Relaxed structures: RbAgO

The crystal structure of RbAgO was changed from I4/mmm to I-4 or I-4m2. The composition was held, and the atoms and the lattice relaxed within each structure's symmetry.

RbAgO (I4/mmm), started as I4/mmm, relaxed in PBE (CP2K):
{"group": "I4/mmm", "cell": {"a": 10.247, "c": 5.923}, "sites": [["Ag", "8h", 0.1438, 0.1438, 0], ["O", "8i", 0, 0.2873, 0], ["Rb", "8j", 0, 0.3138, 0.5]]}
